Relaxed structures: RuNiCu3

Films of RuNiCu3 with (110) faces were cut to different thicknesses. Each has the bulk's composition, and bare surfaces. The in-plane lattice was held at the bulk's, and all atoms relaxed.

RuNiCu3 (I4mm), relaxed in PBEsol (VASP):
{"group": "I4mm", "cell": {"a": 2.519, "c": 18.314}, "sites": [["Cu", "2a", 0, 0, 0.2061], ["Cu", "2a", 0, 0, 0.8043], ["Cu", "2a", 0, 0, 0.9926], ["Ni", "2a", 0, 0, 0.3975], ["Ru", "2a", 0, 0, 0.5994]]}

The (110) surface of RuNiCu3 (I4mm), 3.6 Å film, spin-polarized, relaxed in PBEsol (VASP):
10
Lattice="3.5626 0 0 -1.7813 9.1569 0 0 0 14.783" pbc="T T F"
Cu 1.781 3.832 6.52
Cu 0 5.57 6.502
Cu 0 8.978 6.495
Ni 1.781 7.271 6.597
Ru 0 1.819 6.666
Ru 1.781 1.819 8.117
Ni 0 7.271 8.186
Cu 0 3.832 8.263
Cu 1.781 5.57 8.281
Cu 1.781 8.978 8.288

The (110) surface of RuNiCu3 (I4mm), 5.3 Å film, relaxed in PBEsol (VASP):
15
Lattice="3.5626 0 0 -1.7813 9.1569 0 0 0 16.5659" pbc="T T F"
Ru 0 1.814 6.545
Cu 1.781 3.769 6.528
Cu 0 5.566 6.519
Cu 0 9.02 6.544
Ni 1.781 7.303 6.612
Ru 1.781 1.837 8.283
Cu 0 3.782 8.283
Cu 1.781 5.541 8.283
Ni 0 7.264 8.283
Cu 1.781 9.042 8.283
Ru 0 1.814 10.021
Cu 1.781 3.769 10.038
Cu 0 5.566 10.047
Ni 1.781 7.303 9.954
Cu 0 9.02 10.022

The (110) surface of RuNiCu3 (I4mm), 7.1 Å film, spin-polarized, relaxed in PBEsol (VASP):
20
Lattice="3.5626 0 0 -1.7813 9.1569 0 0 0 18.3489" pbc="T T F"
Cu 1.781 3.786 6.505
Cu 0 5.565 6.536
Cu 0 9.01 6.539
Ru 0 1.809 6.552
Ni 1.781 7.305 6.634
Ru 1.781 1.837 8.185
Cu 0 3.762 8.29
Cu 1.781 5.548 8.283
Ni 0 7.273 8.282
Cu 1.781 9.048 8.32
Cu 0 9.048 10.029
Cu 1.781 3.762 10.059
Cu 0 5.548 10.066
Ni 1.781 7.273 10.067
Ru 0 1.837 10.164
Ni 0 7.305 11.715
Ru 1.781 1.809 11.797
Cu 0 3.786 11.844
Cu 1.781 5.565 11.813
Cu 1.781 9.01 11.81
